Relaxed structures: Hf3N4

In Hf3N4, every N atom was replaced by P or As. Each began in the structure of Hf3N4, and the atoms and the lattice relaxed within its symmetry.

Hf3N4 (C2/m), relaxed in r2SCAN (VASP):
{"group": "C2/m", "cell": {"a": 10.545, "b": 3.192, "c": 5.615, "beta": 105.49}, "sites": [["Hf", "2a", 0, 0, 0], ["Hf", "4i", 0.2274, 0, 0.7263], ["N", "4i", 0.1202, 0.5, 0.8904], ["N", "4i", 0.1546, 0, 0.3401]]}

Hf3N4 (C2/m), relaxed in PBEsol (GPAW):
{"group": "C2/m", "cell": {"a": 10.527, "b": 3.188, "c": 5.618, "beta": 105.32}, "sites": [["Hf", "2a", 0, 0, 0], ["Hf", "4i", 0.2278, 0, 0.7276], ["N", "4i", 0.1205, 0.5, 0.8901], ["N", "4i", 0.1533, 0, 0.3409]]}

Hf3N4 (C2/m), relaxed in SOGGA11 (VASP):
{"group": "C2/m", "cell": {"a": 10.588, "b": 3.202, "c": 5.648, "beta": 105.48}, "sites": [["Hf", "2a", 0, 0, 0], ["Hf", "4i", 0.2297, 0, 0.7293], ["N", "4i", 0.1209, 0.5, 0.8926], ["N", "4i", 0.154, 0, 0.3404]]}

Hf3P4 (C2/m), relaxed in PBEsol (GPAW):
{"group": "C2/m", "cell": {"a": 12.188, "b": 3.637, "c": 6.294, "beta": 101.2}, "sites": [["Hf", "2a", 0, 0, 0], ["Hf", "4i", 0.2491, 0.5, 0.2517], ["P", "4i", 0.1197, 0.5, 0.8587], ["P", "4i", 0.1237, 0, 0.376]]}

Hf3P4 (C2/m), relaxed in SOGGA11 (VASP):
{"group": "C2/m", "cell": {"a": 12.465, "b": 3.726, "c": 6.49, "beta": 101.67}, "sites": [["Hf", "2a", 0, 0, 0], ["Hf", "4i", 0.2465, 0, 0.743], ["P", "4i", 0.1209, 0.5, 0.8692], ["P", "4i", 0.1291, 0, 0.3674]]}

Hf3As4 (C2/m), relaxed in PBEsol (GPAW):
{"group": "C2/m", "cell": {"a": 12.589, "b": 3.733, "c": 6.476, "beta": 101.38}, "sites": [["As", "4i", 0.1186, 0.5, 0.8534], ["As", "4i", 0.1217, 0, 0.3791], ["Hf", "2a", 0, 0, 0], ["Hf", "4i", 0.2476, 0.5, 0.2498]]}

Hf3As4 (C2/m), relaxed in SOGGA11 (VASP):
{"group": "C2/m", "cell": {"a": 12.856, "b": 3.831, "c": 6.665, "beta": 101.55}, "sites": [["As", "4i", 0.1205, 0.5, 0.8655], ["As", "4i", 0.1268, 0, 0.3704], ["Hf", "2a", 0, 0, 0], ["Hf", "4i", 0.2477, 0, 0.7442]]}
